Relaxed structures: CrN

Superlattices of CrN and CrC were built with (100) interfaces. Each has n planes of N and then n of C, and n was varied. Each stands free: its atoms and lattice relaxed, so the two kinds of layer share one in-plane lattice. The two pure crystals are given unstrained, in the same structure.

CrN (Pnma), relaxed in r2SCAN (VASP):
{"group": "Pnma", "cell": {"a": 5.076, "b": 2.701, "c": 4.737}, "sites": [["Cr", "4c", 0.0012, 0.25, 0.2239], ["N", "4c", 0.2405, 0.75, 0.4155]]}

CrN (Pnma), relaxed in PBEsol (VASP):
{"group": "Pnma", "cell": {"a": 5.078, "b": 2.666, "c": 4.652}, "sites": [["Cr", "4c", 0.0024, 0.25, 0.2314], ["N", "4c", 0.2429, 0.75, 0.4159]]}

Cr2CN (P-6m2), 1 + 1 superlattice, relaxed in r2SCAN (VASP):
{"group": "P-6m2", "cell": {"a": 2.702, "c": 5.17}, "sites": [["C", "1f", "2/3", "1/3", 0.5], ["Cr", "2g", 0, 0, 0.249], ["N", "1c", "1/3", "2/3", 0]]}

Cr2CN (P-6m2), 1 + 1 superlattice, relaxed in PBEsol (VASP):
{"group": "P-6m2", "cell": {"a": 2.671, "c": 5.158}, "sites": [["C", "1f", "2/3", "1/3", 0.5], ["Cr", "2g", 0, 0, 0.2488], ["N", "1c", "1/3", "2/3", 0]]}

Cr2CN (C2/m), 2 + 2 superlattice, relaxed in PBEsol (VASP):
{"group": "C2/m", "cell": {"a": 4.628, "b": 2.671, "c": 10.316, "beta": 90.01}, "sites": [["C", "4i", 0.1666, 0.5, 0.1261], ["Cr", "2a", 0, 0, 0], ["Cr", "2c", 0, 0, 0.5], ["Cr", "4i", 0.0001, 0, 0.2525], ["N", "4i", 0.1668, 0.5, 0.6234]]}

CrC (P63/mmc), relaxed in r2SCAN (VASP):
{"group": "P6_3/mmc", "cell": {"a": 2.716, "c": 5.217}, "sites": [["C", "2d", "1/3", "2/3", 0.75], ["Cr", "2a", 0, 0, 0]]}

CrC (P63/mmc), relaxed in PBEsol (VASP):
{"group": "P6_3/mmc", "cell": {"a": 2.683, "c": 5.212}, "sites": [["C", "2d", "1/3", "2/3", 0.75], ["Cr", "2a", 0, 0, 0]]}
